Ca2LuTaO6 (P4/mmm)

Ca2LuTaO6 was modelled from Pb2InTaO6 (P4/mmm; itself made from PbTiO3 by substitution) by replacing Pb by Ca, then replacing In by Lu.

The geometry is from PBE (Quantum ESPRESSO, 80 Ry cutoff) under symmetry constraints. Single-point runs followed with the hybrid HSEsol (our DFT code). Values from the machine-learned potential SevenNet-0 and r2SCAN+D3(BJ) (our DFT code) follow a separate relaxation.

Computing times, on virtual CPUs of a shared Intel Xeon (Granite Rapids) server
Method | k-points | One run
PBE (Quantum ESPRESSO) | 7×7×3 | not given
r2SCAN+D3(BJ) (our DFT code) | 7×7×3 | 26 s on 1 CPU
HSEsol (our DFT code) | 4×4×2 | 2.9 min on 1 CPU
SevenNet-0 | n/a | under 1 s on 1 CPU
One run is the wall time to compute the 10-atom cell from scratch, at fixed geometry with those k-points, plus any analysis of its bands, orbitals and charges, which differs between methods.

A machine-learned potential finds that this structure, once disturbed, distorts and gains at least 166 meV per atom. PBE (Quantum ESPRESSO): With a pseudopotential that has Lu's f shell in the core, Lu's bonds to O and F come out up to 2% shorter than in all-electron runs with the same functional, and volumes up to 6% smaller.

The crystal is tetragonal (P4/mmm). Its primitive cell in extended XYZ format, in Å:
10
Lattice="4.0977 0 0 0 4.0977 0 0 0 8.2173" pbc="T T T"
O 0 2.049 0
O 2.049 0 0
O 2.049 2.049 6.047
O 0 2.049 4.109
O 2.049 0 4.109
O 2.049 2.049 2.171
Lu 2.049 2.049 0
Ta 2.049 2.049 4.109
Ca 0 0 6.474
Ca 0 0 1.743

Ca has 4 O at 2.69 Å; Lu has 6 O at 2.05 to 2.17 Å; Ta has 6 O at 1.94 to 2.05 Å.

At 0 K, PBE in our DFT code finds it unstable, with imaginary vibration at the zone centre (down to 206i cm⁻¹).

Method | Band gap (eV) | Formation energy (eV/atom) | Volume per atom (Å³) | Highest TO phonon at Γ (cm⁻¹)
PBE | 1.61 | −2.985 | 13.80 | n/a
HSEsol | 2.40 | n/a | n/a | n/a
SevenNet-0 | n/a | −3.022 | 13.98 | 828
r2SCAN+D3(BJ) | 0.93 | −3.233 | 13.64 | 868

In PBE the gap is direct. In our DFT code, PBE gives a band gap of 0.85 eV and a volume per atom of 14.09 Å³.